Relaxed structures: MgCdS2

Hydrostatic pressure was applied to MgCdS2. The atoms and the lattice relaxed at each pressure.

MgCdS2 (R3m), relaxed in r2SCAN (VASP):
{"group": "R3m", "cell": {"a": 4.08, "c": 19.965}, "sites": [["Cd", "3a", 0, 0, 0.4978], ["Mg", "3a", 0, 0, 0.9998], ["S", "3a", 0, 0, 0.3702], ["S", "3a", 0, 0, 0.8775]]}

MgCdS2 (R3m), relaxed in PBEsol+D3(BJ) (GPAW):
{"group": "R3m", "cell": {"a": 4.024, "c": 19.601}, "sites": [["Cd", "3a", 0, 0, 0.498], ["Mg", "3a", 0, 0, 0.0001], ["S", "3a", 0, 0, 0.3707], ["S", "3a", 0, 0, 0.8766]]}

MgCdS2 (R3m), relaxed in LDA (SIESTA):
{"group": "R3m", "cell": {"a": 4.04, "c": 19.669}, "sites": [["Cd", "3a", 0, 0, 0.5019], ["Mg", "3a", 0, 0, 0], ["S", "3a", 0, 0, 0.1238], ["S", "3a", 0, 0, 0.629]]}

MgCdS2 (R3m), at 1.5 GPa, relaxed in r2SCAN (VASP):
{"group": "R3m", "cell": {"a": 4.048, "c": 19.81}, "sites": [["Cd", "3a", 0, 0, 0.5023], ["Mg", "3a", 0, 0, 0], ["S", "3a", 0, 0, 0.1223], ["S", "3a", 0, 0, 0.6299]]}

MgCdS2 (R3m), at 1.5 GPa, relaxed in PBEsol (VASP):
{"group": "R3m", "cell": {"a": 4.034, "c": 19.658}, "sites": [["Cd", "3a", 0, 0, 0.4979], ["Mg", "3a", 0, 0, 0.0001], ["S", "3a", 0, 0, 0.3704], ["S", "3a", 0, 0, 0.8769]]}

MgCdS2 (R3m), at 1.5 GPa, relaxed in LDA (SIESTA):
{"group": "R3m", "cell": {"a": 4.011, "c": 19.511}, "sites": [["Cd", "3a", 0, 0, 0.4981], ["Mg", "3a", 0, 0, 0.0002], ["S", "3a", 0, 0, 0.3708], ["S", "3a", 0, 0, 0.8764]]}

MgCdS2 (R3m), at 3 GPa, relaxed in r2SCAN (VASP):
{"group": "R3m", "cell": {"a": 4.019, "c": 19.669}, "sites": [["Cd", "3a", 0, 0, 0.5025], ["Mg", "3a", 0, 0, 0.9999], ["S", "3a", 0, 0, 0.1222], ["S", "3a", 0, 0, 0.6301]]}

MgCdS2 (R3m), at 3 GPa, relaxed in PBEsol (VASP):
{"group": "R3m", "cell": {"a": 4.005, "c": 19.508}, "sites": [["Cd", "3a", 0, 0, 0.4978], ["Mg", "3a", 0, 0, 0.0003], ["S", "3a", 0, 0, 0.3702], ["S", "3a", 0, 0, 0.8771]]}

MgCdS2 (R3m), at 3 GPa, relaxed in LDA (SIESTA):
{"group": "R3m", "cell": {"a": 3.985, "c": 19.37}, "sites": [["Cd", "3a", 0, 0, 0.498], ["Mg", "3a", 0, 0, 0.0003], ["S", "3a", 0, 0, 0.3706], ["S", "3a", 0, 0, 0.8765]]}

MgCdS2 (R3m), at 6 GPa, relaxed in r2SCAN (VASP):
{"group": "R3m", "cell": {"a": 3.968, "c": 19.419}, "sites": [["Cd", "3a", 0, 0, 0.4973], ["Mg", "3a", 0, 0, 0.0003], ["S", "3a", 0, 0, 0.3696], ["S", "3a", 0, 0, 0.8781]]}

MgCdS2 (R3m), at 6 GPa, relaxed in PBEsol (VASP):
{"group": "R3m", "cell": {"a": 3.957, "c": 19.237}, "sites": [["Cd", "3a", 0, 0, 0.4977], ["Mg", "3a", 0, 0, 0.0006], ["S", "3a", 0, 0, 0.3698], ["S", "3a", 0, 0, 0.8773]]}

MgCdS2 (R3m), at 6 GPa, relaxed in PBEsol+D3(BJ) (GPAW):
{"group": "R3m", "cell": {"a": 3.925, "c": 19.033}, "sites": [["Cd", "3a", 0, 0, 0.4977], ["Mg", "3a", 0, 0, 0.0008], ["S", "3a", 0, 0, 0.3698], ["S", "3a", 0, 0, 0.8771]]}

MgCdS2 (R3m), at 6 GPa, relaxed in LDA (SIESTA):
{"group": "R3m", "cell": {"a": 3.941, "c": 19.103}, "sites": [["Cd", "3a", 0, 0, 0.4979], ["Mg", "3a", 0, 0, 0.0007], ["S", "3a", 0, 0, 0.3701], ["S", "3a", 0, 0, 0.8767]]}
